Computed properties of C6H6N2O2Te (P-1)

C6H6N2O2Te was modelled from C6H6N2O2S (P-1) by replacing S by Te.

r2SCAN+D3(BJ): meta-GGA DFT (our DFT code), gave the structure
HSE06+D3(BJ): hybrid DFT (our DFT code), at the r2SCAN+D3(BJ) geometry

Computing times, on virtual CPUs of a shared AMD EPYC server
Method | k-points | One run
r2SCAN+D3(BJ) (our DFT code) | 5×4×2 | 2 min on 1 CPU
r2SCAN+D3(BJ) (VASP) | 5×4×2 | not given
r2SCAN+rVV10 (our DFT code) | 5×4×2 | 65 s on 1 CPU
M05-2X (VASP) | 3×2×1 | not given
HSE06+D3(BJ) (our DFT code) | 4×3×2 | 80 s on 4 CPUs
One run is the wall time to compute the 34-atom cell from scratch, at fixed geometry with those k-points, plus any analysis of its bands, orbitals and charges, which differs between methods. Semilocal runs correct the energies, forces and stresses of HSE06+D3(BJ) (our DFT code) for a coarse k-mesh, and a single run's time leaves them out.

Spin-orbit coupling is left out of the properties listed below, though the crystal holds Te. The formation energy's elemental references include diamond-cubic C. The HSE06+D3(BJ) k-mesh is coarse, which can put its gap about 0.05 eV off.

Property | Method and value
Band gap (eV) | r2SCAN+D3(BJ) gives 2.33, HSE06+D3(BJ) gives 2.97
Formation energy (eV/atom) | r2SCAN+D3(BJ) gives −0.129
Volume per atom (Å³) | r2SCAN+D3(BJ) gives 11.40

In r2SCAN+D3(BJ) the gap is indirect; the valence edge is mainly Te p and C p; the conduction edge is mainly C p. M05-2X typically makes a semiconductor's gap 2.1 eV too wide. The hybrid M05-2X in the program VASP disagrees on the band gap, giving 5.62 eV.

At 0 K, rVV10 in our DFT code finds no imaginary vibration at the zone centre, though the machine-learned potential MACE-MPA-0+D3(BJ) finds a vibration that is very soft or unstable.

data_C6H6N2O2Te
_symmetry_space_group_name_H-M 'P-1'
_symmetry_Int_Tables_number 2
_cell_length_a 4.889
_cell_length_b 6.168
_cell_length_c 13.081
_cell_angle_alpha 81.13
_cell_angle_beta 86.28
_cell_angle_gamma 84.59
loop_
_atom_site_label
_atom_site_fract_x
_atom_site_fract_y
_atom_site_fract_z
H1 0.228 0.0067 0.857
H2 0.9267 0.3402 0.0023
H3 0.4667 0.7509 0.0671
H4 0.0596 0.7584 0.5717
H5 0.7137 0.0774 0.5068
H6 0.281 0.1961 0.2162
C1 0.2978 0.1599 0.8171
C2 0.5401 0.7079 0.1446
C3 0.4742 0.5071 0.2078
C4 0.5896 0.4612 0.3037
C5 0.3011 0.3585 0.1721
C6 0.5401 0.2767 0.3858
N1 0.1709 0.4203 0.0892
N2 0.7437 0.208 0.4503
O1 0.0188 0.2601 0.0641
O2 0.3166 0.1907 0.3973
Te1 0.18 0.2897 0.6717